Relaxed structures: NiSb2

Films of NiSb2 with (001) faces were cut to different thicknesses. Each has the bulk's composition, and bare surfaces. The in-plane lattice was held at the bulk's, and all atoms relaxed.

NiSb2 (Pnnm), relaxed in LDA (SIESTA):
{"group": "Pnnm", "cell": {"a": 5.145, "b": 6.251, "c": 3.802}, "sites": [["Ni", "2a", 0, 0, 0], ["Sb", "4g", 0.2201, 0.3576, 0]]}

The (001) surface of NiSb2 (Pnnm), 5.8 Å film, relaxed in PBE (VASP):
9
Lattice="5.2209 0 0 0 6.3692 0 0 0 16.8958" pbc="T T F"
Sb 1.086 2.233 6.57
Sb 4.135 4.137 6.57
Ni 0 0 6.727
Sb 3.775 0.989 8.448
Ni 2.61 3.185 8.448
Sb 1.446 5.38 8.448
Ni 0 0 10.169
Sb 1.086 2.233 10.325
Sb 4.135 4.137 10.325

The (001) surface of NiSb2 (Pnnm), 5.8 Å film, relaxed in LDA (SIESTA):
9
Lattice="5.1463 0 0 0 6.2517 0 0 0 16.8958" pbc="T T F"
Sb 1.081 2.187 6.595
Sb 4.065 4.065 6.595
Ni 0 0 6.787
Sb 3.697 0.972 8.448
Ni 2.573 3.126 8.448
Sb 1.449 5.28 8.448
Ni 0 0 10.109
Sb 1.081 2.187 10.301
Sb 4.065 4.065 10.301

The (001) surface of NiSb2 (Pnnm), 7.8 Å film, relaxed in PBE (VASP):
12
Lattice="5.2209 0 0 0 6.3692 0 0 0 18.8436" pbc="T T F"
Sb 1.094 2.23 6.542
Sb 4.127 4.139 6.542
Ni 0 0 6.723
Ni 2.61 3.185 8.421
Sb 3.777 0.926 8.49
Sb 1.443 5.443 8.49
Ni 0 0 10.422
Sb 1.167 2.258 10.354
Sb 4.054 4.111 10.354
Ni 2.61 3.185 12.12
Sb 3.704 0.954 12.302
Sb 1.517 5.415 12.302

The (001) surface of NiSb2 (Pnnm), 7.8 Å film, relaxed in LDA (SIESTA):
12
Lattice="5.1463 0 0 0 6.2517 0 0 0 18.8436" pbc="T T F"
Sb 1.087 2.182 6.594
Sb 4.059 4.07 6.594
Ni 0 0 6.792
Ni 2.573 3.126 8.444
Sb 3.714 0.915 8.509
Sb 1.432 5.337 8.509
Sb 1.141 2.211 10.335
Sb 4.005 4.041 10.335
Ni 0 0 10.399
Ni 2.573 3.126 12.052
Sb 3.66 0.944 12.249
Sb 1.486 5.308 12.249

The (001) surface of NiSb2 (Pnnm), 9.7 Å film, relaxed in PBE (VASP):
15
Lattice="5.2209 0 0 0 6.3692 0 0 0 20.7915" pbc="T T F"
Sb 1.075 2.225 6.57
Sb 4.146 4.145 6.57
Ni 0 0 6.78
Sb 3.758 0.954 8.495
Ni 2.61 3.185 8.452
Sb 1.463 5.416 8.495
Ni 0 0 10.396
Sb 1.145 2.311 10.396
Sb 4.076 4.059 10.396
Sb 3.758 0.954 12.297
Ni 2.61 3.185 12.34
Sb 1.463 5.416 12.297
Ni 0 0 14.011
Sb 1.075 2.225 14.222
Sb 4.146 4.145 14.222

The (001) surface of NiSb2 (Pnnm), 9.7 Å film, relaxed in LDA (SIESTA):
15
Lattice="5.1463 0 0 0 6.2517 0 0 0 20.7915" pbc="T T F"
Sb 1.073 2.178 6.642
Sb 4.073 4.073 6.642
Ni 0 0 6.874
Sb 3.695 0.937 8.541
Ni 2.573 3.126 8.497
Sb 1.451 5.314 8.541
Ni 0 0 10.396
Sb 1.127 2.26 10.396
Sb 4.02 3.991 10.396
Sb 3.695 0.937 12.251
Ni 2.573 3.126 12.295
Sb 1.451 5.314 12.251
Ni 0 0 13.917
Sb 1.073 2.178 14.15
Sb 4.073 4.073 14.15

The (001) surface of NiSb2 (Pnnm), 11.7 Å film, relaxed in PBE (VASP):
18
Lattice="5.2209 0 0 0 6.3692 0 0 0 22.7394" pbc="T T F"
Sb 1.084 2.236 6.551
Sb 4.137 4.134 6.551
Ni 0 0 6.744
Ni 2.61 3.185 8.444
Sb 3.769 0.942 8.486
Sb 1.452 5.427 8.486
Ni 0 0 10.413
Sb 1.147 2.293 10.391
Sb 4.074 4.076 10.391
Sb 3.758 0.891 12.348
Ni 2.61 3.185 12.326
Sb 1.463 5.478 12.348
Ni 0 0 14.296
Sb 1.158 2.243 14.253
Sb 4.063 4.127 14.253
Ni 2.61 3.185 15.996
Sb 3.694 0.949 16.189
Sb 1.526 5.42 16.189

The (001) surface of NiSb2 (Pnnm), 11.7 Å film, relaxed in LDA (SIESTA):
18
Lattice="5.1463 0 0 0 6.2517 0 0 0 22.7394" pbc="T T F"
Sb 1.08 2.187 6.654
Sb 4.066 4.064 6.654
Ni 0 0 6.867
Ni 2.573 3.126 8.519
Sb 3.705 0.929 8.558
Sb 1.442 5.323 8.558
Ni 0 0 10.436
Sb 1.128 2.246 10.417
Sb 4.018 4.006 10.417
Sb 3.701 0.88 12.322
Ni 2.573 3.126 12.303
Sb 1.445 5.371 12.322
Ni 0 0 14.22
Sb 1.131 2.197 14.181
Sb 4.015 4.055 14.181
Ni 2.573 3.126 15.872
Sb 3.653 0.938 16.086
Sb 1.493 5.313 16.086
